SrVCoP2 (I-4m2)

The starting structure is a calculated one from the Alexandria database (agm005023124).

Structure relaxed by PBEsol in our DFT code. Also run on that structure: the hybrid HSE06 (our DFT code) and HLE17 (VASP). Relaxed separately: the machine-learned potential MACE-MPA-0.

Computing times, on virtual CPUs of a shared AMD EPYC server
Method | k-points | One run
PBEsol (our DFT code) | 10×10×10 | 95 s on 1 CPU
HLE17 (VASP) | 10×10×10 | not given
r2SCAN (VASP) | 10×10×10 | not given
HSE06 (our DFT code) | 10×10×10 | 83 s on 12 CPUs
MACE-MPA-0 | n/a | under 1 s on 1 CPU
PBEsol+DMFT (w2dynamics) | 10×10×10 | not given
One run is the wall time to compute the 5-atom cell from scratch, at fixed geometry with those k-points, plus any analysis of its bands, orbitals and charges, which differs between methods. DMFT's k-points and times are for primitive cells, which can have fewer atoms, and one run covers its bands and all the iterations of its loop.

The formation energy's elemental references include orthorhombic P. HSE06 tends to make a metal's bands too wide and its moments too large, so a GGA is often nearer to measurement. HLE17 is the meta-GGA TPSS with its exchange raised by a quarter and its correlation halved, for band gaps. The density of states is a broadened average over interpolated bands, and can be 20% or more from the value at the Fermi level itself. Bulk SrVCoP2 was computed with parallel spins. At its relaxed geometry under PBEsol, one antiparallel start ends within 15 meV per magnetic atom, so the true order is left open.

The crystal is tetragonal (I-4m2). Its primitive cell in fractional coordinates:
a, b, c = 3.793, 3.793, 6.477 Å; α, β, γ = 72.98°, 107.02°, 90°
P 0.6429 0.3571 0.2859
P 0.3571 0.6429 0.7141
V 0.75 0.75 0.5
Co 0.25 0.25 0.5
Sr 0 0 0

At 0 K, PBEsol finds no imaginary vibration at the zone centre.

Property | Method and value
Formation energy (eV/atom) | PBEsol gives −0.885, MACE-MPA-0 gives −0.844
Spin moment per atom (μB) | PBEsol gives 0.09, HSE06 gives 0.54, HLE17 gives 0.51
Volume per atom (Å³) | PBEsol gives 16.96, MACE-MPA-0 gives 17.98
Bulk modulus (GPa) | PBEsol gives 85, MACE-MPA-0 gives 70
Density of states at E_F (states/eV per atom) | PBEsol gives 0.85, HSE06 gives 0.22, HLE17 gives 0.49
Shear modulus (GPa) | PBEsol gives 34, MACE-MPA-0 gives 31
Debye temperature from elasticity (K) | PBEsol gives 335, MACE-MPA-0 gives 325

It has no band gap in PBEsol, and the states at the Fermi level are mainly V d and Co d. It has none in HSE06 either. Dynamical mean-field theory (PBEsol+DMFT in w2dynamics; U = 7.3 eV and J = 0.88 eV on Co d; U = 4.9 eV and J = 0.64 eV on V d; a static U of 2 eV on P p) describes the paramagnet at 600 K. Such results depend on U and J, and some true Mott insulators stay metals. The paramagnet is a Fermi liquid. It has a mass enhancement of 1.5 and no large unscreened d moment.